Computed properties of Zr3TiAl2B2 (P3m1)

This crystal was derived from Zr3TiAl2C2 (P3m1; itself made from Zr2AlC by substitution) by replacing C by B.

Structure relaxed by PBEsol in our DFT code. Relaxed separately: the machine-learned potential PET-OMat-S, r2SCAN (our DFT code) and RPBE (VASP).

Computing times, on virtual CPUs of a shared Intel Xeon (Granite Rapids) server
Method | k-points | One run
PBEsol (our DFT code) | 13×13×3 | 68 s on 1 CPU
RPBE (VASP) | 13×13×3 | not given
r2SCAN (our DFT code) | 13×13×3 | 43 s on 1 CPU
PET-OMat-S | n/a | under 1 s on 1 CPU
One run is the wall time to compute the 8-atom cell from scratch, at fixed geometry with those k-points, plus any analysis of its bands, orbitals and charges, which differs between methods.

The density of states is a broadened average over interpolated bands, and can be 20% or more from the value at the Fermi level itself.

The crystal is trigonal (P3m1). Its primitive cell in fractional coordinates:
a, b, c = 3.316, 3.316, 14.543 Å; α, β, γ = 90°, 90°, 120°
B 0.3333 0.6667 0.9885
B 0.3333 0.6667 0.5033
Al 0.6667 0.3333 0.7597
Al 0 0 0.2466
Ti 0 0 0.9121
Zr 0.6667 0.3333 0.0825
Zr 0 0 0.596
Zr 0.6667 0.3333 0.4112

At 0 K, PBEsol finds an imaginary vibration in a supercell of 144 atoms, which may only come from too few k-points, though r2SCAN finds no imaginary vibration at the zone centre.

Property | PBEsol | PET-OMat-S | r2SCAN | RPBE
Formation energy (eV/atom) | −0.334 | −0.368 | −0.372 | −0.347
Volume per atom (Å³) | 17.31 | 17.70 | 17.83 | 18.19
Bulk modulus (GPa) | 103 | 98 | 102 | n/a
Density of states at E_F (states/eV per atom) | 0.88 | n/a | 0.72 | 0.83
Shear modulus (GPa) | 55 | 54 | 63 | n/a
Debye temperature from elasticity (K) | 437 | 433 | 467 | n/a
Highest phonon at Γ (cm⁻¹) | 540 | 542 | 541 | n/a

It has no band gap in PBEsol.